Relaxed structures: MoPt

In MoPt, every Mo atom was replaced by Si or Ti. Each began in the structure of MoPt, and the atoms and the lattice relaxed within its symmetry.

SiPt (Pmma), unstable to distortion according to a learned potential, relaxed in LDA (VASP):
{"group": "Pmma", "cell": {"a": 4.731, "b": 2.828, "c": 4.237}, "sites": [["Pt", "2f", 0.25, 0.5, 0.697], ["Si", "2e", 0.25, 0, 0.2074]]}

SiPt (Pmma), unstable to distortion according to a learned potential, relaxed in PBE (CP2K):
{"group": "Pmma", "cell": {"a": 4.756, "b": 2.877, "c": 4.312}, "sites": [["Pt", "2f", 0.25, 0.5, 0.7025], ["Si", "2e", 0.25, 0, 0.2119]]}

TiPt (Pmma), relaxed in LDA (VASP):
{"group": "Pmma", "cell": {"a": 4.545, "b": 2.721, "c": 4.792}, "sites": [["Pt", "2f", 0.25, 0.5, 0.6873], ["Ti", "2e", 0.25, 0, 0.1953]]}

TiPt (Pmma), held on the lattice of MoPt, relaxed in LDA (VASP):
{"group": "Pmma", "cell": {"a": 4.436, "b": 2.707, "c": 4.891}, "sites": [["Pt", "2f", 0.25, 0.5, 0.685], ["Ti", "2e", 0.25, 0, 0.1931]]}

TiPt (Pmma), held on the lattice of MoPt, relaxed in PBE (CP2K):
{"group": "Pmma", "cell": {"a": 4.512, "b": 2.755, "c": 4.983}, "sites": [["Pt", "2f", 0.25, 0.5, 0.6853], ["Ti", "2e", 0.25, 0, 0.1948]]}
